Triclinic FeNbO4 from first principles

The starting structure is Materials Project mp-31761.

VASP relaxed the atoms and the lattice in PBE+U, with PBE PAW potentials (O, Fe_pv, Nb_pv), a 520 eV cutoff, Gaussian smearing of 0.05 eV, U = 5.3 eV on Fe d and 4×4×3 k-points along the computed cell's own vectors. r2SCAN was run once at that geometry, with no U, from the same starting spins. The spins are collinear and spin–orbit coupling is left out, so no moment has an orbital part. An atom's moment is the part within a sphere round it, so the atoms' moments needn't add up to the cell's. In a test, such moments on V to Ni lay typically 0.2 to 0.4 μB from measured ordered moments. In a test, a search of spin orders like the one below ended with antiparallel spins for three in four known antiferromagnets, and with parallel ones for seven in eight ferromagnets.

Computing times, on virtual CPUs of a shared Intel Xeon server
Method | k-points | Work | Runs | Total CPU time
PBE+U (VASP) | 4×4×3 | 1 cell of 24 atoms, relaxed | 7 | 3.9 h
r2SCAN (VASP) | 4×4×3 | 1 cell of 24 atoms, fixed geometry | 1 | 93 min
A total includes any relaxation, mostly from another method's geometry, and further runs for band edges, spin states, other properties or references, whose cells and meshes can differ.

The relaxed crystal lies within 0.1 Å of the higher symmetry C2/m. In a test of crystals so near a higher symmetry, about one in twenty had stopped over 1 meV per atom short of its minimum. The PBE+U formation energy is against the pure elements, each relaxed by the same method but with no U on Fe. It includes the fitted corrections of Wang et al. (2021) that the Materials Project uses: −0.687 eV for each O and −2.256 eV for each Fe. In a test on known compounds, such values lay typically 0.05 eV per atom from measured enthalpies, and over 0.18 in one case of ten. It doesn't show whether the crystal is stable against other compounds.

The crystal is triclinic (P-1). Its 24-atom cell in extended XYZ format, in Å:
24
Lattice="-6.3417 1.9451 0.0081 2.0406 0.0062 -6.4618 -0.0023 -7.788 0.0067" pbc="T T T"
O -1.947 -5.834 -4.161
O -2.358 -3.897 -2.283
O -4.002 -5.842 -1.905
O -0.302 -3.889 -4.539
O 0.057 -5.84 -2.348
O -4.362 -3.891 -4.096
O -1.714 -5.844 -0.067
O -2.59 -3.887 -6.377
O -1.945 -1.94 -4.164
O -2.357 -0.003 -2.286
O -4.001 -1.948 -1.908
O -0.301 0.005 -4.542
O 0.058 -1.946 -2.351
O -4.36 0.003 -4.099
O -1.713 -1.95 -0.07
O -2.589 0.007 -6.38
Fe -1.898 -5.844 -2.015
Fe -2.407 -3.887 -4.429
Fe -1.897 -1.95 -2.018
Fe -2.406 0.007 -4.432
Nb 0.177 -5.836 -4.709
Nb -4.482 -3.895 -1.735
Nb 0.178 -1.942 -4.712
Nb -4.481 -0.001 -1.738

Spin moments in μB, in the same order of atoms:
PBE+U: 0.06 −0.06 0.06 −0.06 0.06 −0.06 0.06 −0.06 −0.06 0.06 −0.06 0.06 −0.06 0.06 −0.06 0.06 4.29 −4.29 −4.29 4.29 0.01 −0.01 −0.01 0.01
r2SCAN: 0.07 −0.07 0.07 −0.07 0.08 −0.08 0.09 −0.09 −0.07 0.07 −0.07 0.07 −0.08 0.08 −0.09 0.09 4.09 −4.09 −4.09 4.09 0.01 −0.01 −0.01 0.01

Net spin moment of the 24-atom cell: PBE+U gives 0.00 μB, r2SCAN gives 0.00 μB
Formation energy: PBE+U gives −2.514 eV/atom
Volume: PBE+U gives 13.29 Å³ per atom

In PBE+U the state given has antiparallel spins that cancel, and a gap at the computed k-points. Its spins started with sizes of 5 μB on Fe. The cell was doubled to hold this order. The crystal was first relaxed from a start with parallel spins, and two other patterns of signs were then tried at that geometry. The lower lay 73 meV per atom of Fe below the first state, so it was relaxed in its turn and is the one given. The first had parallel spins, with a net moment of 20.00 μB for this cell. An order that wasn't tried may lie lower. The relaxation kept the symmetry of the atoms and their starting spins. Any distortions of under 0.02 Å were then averaged out. The crystal started in the space group C2/m and ended in P-1. That change may belong to this one state at 0 K, and need not be seen in a sample.